Relaxed structures: AgZn2BO4

In AgZn2BO4, every Zn atom was replaced by Mg, Co or Cd. Each began in the structure of AgZn2BO4, and the atoms and the lattice relaxed within its symmetry.

AgZn2BO4 (I-42m), relaxed in HSE06 (our DFT code):
{"group": "I-42m", "cell": {"a": 4.751, "c": 7.412}, "sites": [["Ag", "2a", 0, 0, 0], ["B", "2b", 0, 0, 0.5], ["O", "8i", 0.1782, 0.1782, 0.6182], ["Zn", "4d", 0, 0.5, 0.25]]}

AgZn2BO4 (I-42m), relaxed in WC (SIESTA):
{"group": "I-42m", "cell": {"a": 4.767, "c": 7.281}, "sites": [["Ag", "2a", 0, 0, 0], ["B", "2b", 0, 0, 0.5], ["O", "8i", 0.1796, 0.1796, 0.6198], ["Zn", "4d", 0, 0.5, 0.25]]}

AgMg2BO4 (I-42m), relaxed in PBEsol (our DFT code) (doubtful: two programs disagree under PBEsol):
{"group": "I-42m", "cell": {"a": 4.724, "c": 7.501}, "sites": [["Ag", "2a", 0, 0, 0], ["B", "2b", 0, 0, 0.5], ["Mg", "4d", 0, 0.5, 0.25], ["O", "8i", 0.1797, 0.1797, 0.6184]]}

AgMg2BO4 (I-42m), relaxed in HSE06 (our DFT code):
{"group": "I-42m", "cell": {"a": 4.741, "c": 7.444}, "sites": [["Ag", "2a", 0, 0, 0], ["B", "2b", 0, 0, 0.5], ["Mg", "4d", 0, 0.5, 0.25], ["O", "8i", 0.1787, 0.1787, 0.619]]}

AgCo2BO4 (I-42m), spin-polarized, not the ground state, relaxed in PBEsol (our DFT code):
{"group": "I-42m", "cell": {"a": 4.605, "c": 7.616}, "sites": [["Ag", "2a", 0, 0, 0], ["B", "2b", 0, 0, 0.5], ["Co", "4d", 0, 0.5, 0.25], ["O", "8i", 0.1808, 0.1808, 0.6173]]}

AgCo2BO4 (I-42m), spin-polarized, not the ground state, relaxed in HSE06 (our DFT code):
{"group": "I-42m", "cell": {"a": 4.733, "c": 7.458}, "sites": [["Ag", "2a", 0, 0, 0], ["B", "2b", 0, 0, 0.5], ["Co", "4d", 0, 0.5, 0.25], ["O", "8i", 0.1784, 0.1784, 0.6176]]}

AgCd2BO4 (I-42m), relaxed in PBEsol (our DFT code):
{"group": "I-42m", "cell": {"a": 4.912, "c": 8.172}, "sites": [["Ag", "2a", 0, 0, 0], ["B", "2b", 0, 0, 0.5], ["Cd", "4d", 0, 0.5, 0.25], ["O", "8i", 0.1771, 0.1771, 0.6023]]}

AgCd2BO4 (I-42m), relaxed in HSE06 (our DFT code):
{"group": "I-42m", "cell": {"a": 4.973, "c": 8.073}, "sites": [["Ag", "2a", 0, 0, 0], ["B", "2b", 0, 0, 0.5], ["Cd", "4d", 0, 0.5, 0.25], ["O", "8i", 0.1748, 0.1748, 0.6038]]}

AgCd2BO4 (I-42m), relaxed in WC (SIESTA):
{"group": "I-42m", "cell": {"a": 4.971, "c": 8.059}, "sites": [["Ag", "2a", 0, 0, 0], ["B", "2b", 0, 0, 0.5], ["Cd", "4d", 0, 0.5, 0.25], ["O", "8i", 0.1771, 0.1771, 0.603]]}

AgCd2BO4 (I-42m), held on the lattice of AgZn2BO4, relaxed in r2SCAN (our DFT code):
{"group": "I-42m", "cell": {"a": 4.756, "c": 7.341}, "sites": [["Ag", "2a", 0, 0, 0], ["B", "2b", 0, 0, 0.5], ["Cd", "4d", 0, 0.5, 0.25], ["O", "8i", 0.1806, 0.1806, 0.6028]]}

AgCd2BO4 (I-42m), held on the lattice of AgZn2BO4, relaxed in PBEsol (our DFT code):
{"group": "I-42m", "cell": {"a": 4.72, "c": 7.417}, "sites": [["Ag", "2a", 0, 0, 0], ["B", "2b", 0, 0, 0.5], ["Cd", "4d", 0, 0.5, 0.25], ["O", "8i", 0.182, 0.182, 0.6019]]}

AgCd2BO4 (I-42m), held on the lattice of AgZn2BO4, relaxed in HSE06 (our DFT code):
{"group": "I-42m", "cell": {"a": 4.751, "c": 7.412}, "sites": [["Ag", "2a", 0, 0, 0], ["B", "2b", 0, 0, 0.5], ["Cd", "4d", 0, 0.5, 0.25], ["O", "8i", 0.1802, 0.1802, 0.603]]}
